Relaxed structures: Fe2HfF8

Films of Fe2HfF8 with (110) faces were cut to different thicknesses. Each has the bulk's composition, and bare surfaces. Indices refer to the conventional cell of the ordered crystal (I-42m). The in-plane lattice was held at the bulk's, and all atoms relaxed.

Fe2HfF8 (I-42m), spin-polarized, relaxed in PBEsol:
{"group": "I-42m", "cell": {"a": 4.922, "c": 10.562}, "sites": [["F", "8i", 0.1864, 0.1864, 0.8304], ["F", "8i", 0.2278, 0.2278, 0.5647], ["Fe", "4e", 0, 0, 0.3223], ["Hf", "2a", 0, 0, 0]]}

Fe2HfF8 (I-42m), spin-polarized, relaxed in r2SCAN:
{"group": "I-42m", "cell": {"a": 4.942, "c": 10.564}, "sites": [["F", "8i", 0.1862, 0.1862, 0.8305], ["F", "8i", 0.2286, 0.2286, 0.5644], ["Fe", "4e", 0, 0, 0.3234], ["Hf", "2a", 0, 0, 0]]}

Fe2HfF8 (I-42m), spin-polarized, relaxed in r2SCAN+rVV10:
{"group": "I-42m", "cell": {"a": 4.919, "c": 10.544}, "sites": [["F", "8i", 0.187, 0.187, 0.8305], ["F", "8i", 0.228, 0.228, 0.5643], ["Fe", "4e", 0, 0, 0.323], ["Hf", "2a", 0, 0, 0]]}

The (110) surface of Fe2HfF8 (I-42m), 3.5 Å film, spin-polarized, relaxed in HSE06:
11
Lattice="6.363 0.0226 0 -2.4887 5.8562 0 0 0 16.1717" pbc="T T F"
F 5.589 0.533 6.315
F 2.766 2.393 6.397
Fe 5.47 0.611 8.086
F 1.616 0.787 8.086
F -0.022 2.816 8.086
Hf 2.073 2.85 8.086
F 3.788 4.083 8.086
Fe -0.753 4.712 8.086
F 1.278 4.788 8.086
F 2.766 2.393 9.774
F 5.589 0.533 9.857

The (110) surface of Fe2HfF8 (I-42m), 3.5 Å film, spin-polarized, relaxed in r2SCAN:
11
Lattice="6.3331 0.0112 0 -2.4874 5.8242 0 0 0 16.1717" pbc="T T F"
F 5.701 0.428 6.319
F 2.61 2.465 6.354
Fe 5.691 0.434 8.086
F 1.629 0.835 8.086
F -0.097 2.776 8.086
Hf 1.973 2.885 8.086
F 3.72 4.009 8.086
Fe -0.821 4.726 8.086
F 1.256 4.83 8.086
F 2.61 2.465 9.817
F 5.701 0.428 9.853

The (110) surface of Fe2HfF8 (I-42m), 7.0 Å film, spin-polarized, relaxed in HSE06:
22
Lattice="6.363 0.0226 0 -2.4887 5.8562 0 0 0 19.6522" pbc="T T F"
F 2.089 2.839 6.058
F -2.338 5.757 6.454
Fe -0.932 4.83 7.45
F -0.206 2.89 7.592
F 1.138 4.928 7.592
Fe 5.314 0.714 7.816
F 3.702 1.777 8.049
Hf 1.954 2.928 7.951
F 1.404 0.97 8.301
F 3.536 4.206 8.301
F 5.647 0.494 9.848
F 1.222 3.411 9.804
F 1.599 1.267 11.352
F 3.341 3.91 11.352
F -0.724 4.693 11.604
Hf -2.471 5.845 11.701
Fe 0.888 3.631 11.836
F -0.799 1.989 12.061
F 1.731 5.829 12.061
Fe 3.494 1.913 12.202
F 2.088 2.84 13.199
F -2.337 5.756 13.594

The (110) surface of Fe2HfF8 (I-42m), 7.0 Å film, spin-polarized, relaxed in PBEsol:
22
Lattice="6.3248 0.0001 0 -2.4943 5.8122 0 0 0 19.6522" pbc="T T F"
F 2.09 2.791 6.052
F -2.336 5.708 6.47
F -0.221 2.841 7.58
Fe -0.977 4.812 7.558
F 1.133 4.895 7.58
Fe 5.363 0.634 7.875
Hf 1.934 2.894 7.934
F 3.676 1.746 8.093
F 1.354 0.962 8.361
F 3.48 4.189 8.361
F 1.162 3.402 9.793
F 5.572 0.496 9.859
F 1.565 1.283 11.291
F 3.269 3.868 11.291
F -0.733 4.652 11.559
Hf -2.476 5.8 11.718
Fe 0.953 3.54 11.777
Fe 3.433 1.906 12.094
F -0.783 1.989 12.072
F 1.694 5.747 12.072
F 2.073 2.802 13.182
F -2.319 5.697 13.6

The (110) surface of Fe2HfF8 (I-42m), 7.0 Å film, spin-polarized, relaxed in r2SCAN:
22
Lattice="6.3331 0.0112 0 -2.4874 5.8242 0 0 0 19.6522" pbc="T T F"
F 2.051 2.833 6.095
F -2.318 5.713 6.495
Fe -0.925 4.795 7.523
F -0.22 2.86 7.628
F 1.131 4.91 7.628
Fe 5.289 0.699 7.816
F 3.686 1.756 8.049
Hf 1.944 2.904 7.988
F 1.399 0.947 8.35
F 3.527 4.176 8.35
F 5.587 0.503 9.836
F 1.177 3.409 9.816
F 1.604 1.258 11.302
F 3.322 3.865 11.302
F -0.724 4.662 11.603
Hf -2.467 5.811 11.664
Fe 0.879 3.606 11.836
F -0.792 1.992 12.025
F 1.703 5.777 12.025
Fe 3.485 1.888 12.129
F 2.092 2.806 13.157
F -2.359 5.74 13.557

The (110) surface of Fe2HfF8 (I-42m), 7.0 Å film, spin-polarized, relaxed in r2SCAN+rVV10:
22
Lattice="6.3158 0.0029 0 -2.4882 5.8051 0 0 0 19.6522" pbc="T T F"
F 2.045 2.818 6.131
F -2.31 5.687 6.521
F -0.224 2.838 7.648
Fe -0.923 4.774 7.571
F 1.131 4.895 7.648
Fe 5.268 0.694 7.809
Hf 1.937 2.889 8.021
F 3.67 1.747 8.077
F 1.397 0.933 8.392
F 3.521 4.156 8.392
F 5.541 0.514 9.827
F 1.139 3.415 9.825
F 1.607 1.252 11.26
F 3.311 3.837 11.26
F -0.732 4.648 11.575
Hf -2.465 5.79 11.631
Fe 0.865 3.595 11.843
F -0.782 1.991 12.004
F 1.69 5.742 12.004
Fe 3.479 1.873 12.081
F 2.092 2.786 13.131
F -2.357 5.719 13.521

The (110) surface of Fe2HfF8 (I-42m), 10.4 Å film, spin-polarized, relaxed in HSE06:
33
Lattice="6.363 0.0226 0 -2.4887 5.8562 0 0 0 23.1327" pbc="T T F"
F 5.822 0.379 6.494
F 3.084 2.184 6.646
Fe 4.814 1.044 7.841
F -0.151 2.884 7.785
F 1.165 4.88 7.785
Hf 1.97 2.918 8.084
Fe -0.946 4.84 8.138
F 1.496 0.944 8.199
F 3.597 4.131 8.199
F 3.511 1.902 9.26
F 5.77 0.414 9.687
F 1.381 3.306 9.969
F -0.969 4.855 10.266
Hf 6.338 0.039 11.566
F 1.626 1.201 11.566
Fe 3.512 1.901 11.566
F -0.787 2.096 11.566
F 3.412 3.911 11.566
Fe 0.376 3.968 11.566
F 1.638 5.776 11.566
F -0.969 4.855 12.867
F 1.381 3.306 13.163
F 5.77 0.414 13.446
F 3.511 1.902 13.873
F 1.496 0.944 14.933
F 3.597 4.131 14.933
Hf 1.97 2.918 15.049
Fe -0.946 4.84 14.995
Fe 4.814 1.044 15.292
F -0.151 2.884 15.348
F 1.165 4.88 15.348
F 3.084 2.184 16.486
F 5.822 0.379 16.639

The (110) surface of Fe2HfF8 (I-42m), 10.4 Å film, spin-polarized, relaxed in r2SCAN:
33
Lattice="6.3331 0.0112 0 -2.4874 5.8242 0 0 0 23.1327" pbc="T T F"
F 5.774 0.38 6.507
F 3.106 2.138 6.7
F -0.156 2.852 7.811
F 1.163 4.854 7.811
Fe 4.794 1.026 7.871
Hf 1.968 2.888 8.115
F 1.479 0.919 8.228
F 3.584 4.114 8.228
Fe -0.921 4.792 8.172
F 3.488 1.886 9.312
F 5.726 0.411 9.689
F 1.363 3.286 9.988
F -0.983 4.833 10.272
Hf 6.294 0.037 11.566
F 1.607 1.208 11.566
Fe 3.484 1.889 11.566
F -0.794 2.107 11.566
F 3.37 3.882 11.566
Fe 0.356 3.95 11.566
F 1.597 5.735 11.566
F -0.983 4.833 12.861
F 1.363 3.286 13.145
F 5.726 0.411 13.444
F 3.488 1.886 13.821
F 1.479 0.919 14.905
F 3.584 4.114 14.905
Hf 1.968 2.888 15.018
Fe -0.921 4.792 14.961
Fe 4.794 1.026 15.262
F -0.156 2.852 15.321
F 1.163 4.854 15.321
F 3.106 2.138 16.433
F 5.774 0.38 16.625

The (110) surface of Fe2HfF8 (I-42m), 10.4 Å film, spin-polarized, relaxed in r2SCAN+rVV10:
33
Lattice="6.3158 0.0029 0 -2.4882 5.8051 0 0 0 23.1327" pbc="T T F"
F 5.779 0.357 6.534
F 3.113 2.113 6.73
F -0.163 2.837 7.826
F 1.156 4.839 7.826
Fe 4.781 1.014 7.884
Hf 1.96 2.874 8.133
Fe -0.922 4.773 8.183
F 1.469 0.913 8.254
F 3.568 4.098 8.254
F 3.476 1.874 9.333
F 5.702 0.408 9.692
F 1.352 3.274 9.997
F -0.994 4.82 10.275
Hf 6.271 0.032 11.566
F 1.597 1.209 11.566
Fe 3.47 1.878 11.566
F -0.796 2.108 11.566
Fe 0.342 3.94 11.566
F 3.346 3.864 11.566
F 1.577 5.708 11.566
F -0.994 4.82 12.857
F 1.352 3.274 13.136
F 5.702 0.408 13.441
F 3.476 1.874 13.8
F 1.469 0.913 14.879
F 3.568 4.098 14.879
Fe -0.922 4.773 14.95
Hf 1.96 2.874 15
Fe 4.781 1.014 15.249
F -0.163 2.837 15.307
F 1.156 4.839 15.307
F 3.113 2.113 16.403
F 5.779 0.357 16.598
